Crystal record: Cu8FeCo (Cmmm)

This crystal was built from Rh4Co (I4/mmm) by replacing 50% of the Co by Fe in an ordered pattern, then replacing Rh by Cu.

Method
r2SCAN: meta-GGA DFT (VASP), gave the structure
PBEsol: plane-wave DFT (VASP), relaxed for itself
MACE-MPA-0: machine-learned potential, relaxed for itself

Computing times, on virtual CPUs of a shared AMD EPYC server
Method | k-points | One run
r2SCAN (VASP) | 8×8×8 | not given
PBEsol (VASP) | 8×8×8 | not given
MACE-MPA-0 | n/a | under 1 s on 1 CPU
PBEsol+DMFT (w2dynamics) | 10×10×10 | 15 min on 16 CPUs
One run is the wall time to compute the 10-atom cell from scratch, at fixed geometry with those k-points, plus any analysis of its bands, orbitals and charges, which differs between methods. DMFT's k-points and times are for primitive cells, which can have fewer atoms, and one run covers its bands and all the iterations of its loop.

r2SCAN tends to overstate a metal's moments. The density of states is a broadened average over interpolated bands, and can be 20% or more from the value at the Fermi level itself. The spins were started parallel, and another order may lie lower.

Structure
Orthorhombic, Cmmm (No. 65), with a = 3.575 Å, b = 18.265 Å, c = 3.517 Å
Fe 2a (0, 0, 0)
Co 2c (0, 1/2, 1/2)
Cu 4i (0, 0.2008, 0), 4j (0, 0.2997, 1/2), 4i (0, 0.3990, 0), 4j (0, 0.1015, 1/2)

Properties
Property | Method and value
Formation energy (eV/atom) | r2SCAN gives 0.052, PBEsol gives 0.062, MACE-MPA-0 gives 0.055
Spin moment per atom (μB) | r2SCAN gives 0.47, PBEsol gives 0.42
Volume per atom (Å³) | r2SCAN gives 11.48, PBEsol gives 11.25, MACE-MPA-0 gives 11.94
Bulk modulus (GPa) | MACE-MPA-0 gives 140
Density of states at E_F (states/eV per atom) | r2SCAN gives 0.41, PBEsol gives 0.50

It has no band gap in r2SCAN. Dynamical mean-field theory (PBEsol+DMFT in w2dynamics; U = 7.3 eV and J = 0.88 eV on Co d; U = 6.6 eV and J = 0.82 eV on Fe d) describes the paramagnet at 600 K. Such results depend on U and J. The paramagnet is a bad metal, in which d electrons of Fe scatter too strongly to form quasiparticles, so it has no mass enhancement. It has unscreened d moments of up to 2.4 μB.

Stability
At 0 K, MACE-MPA-0 finds no imaginary vibration in a supercell of 40 atoms. In r2SCAN it is unstable against its elements.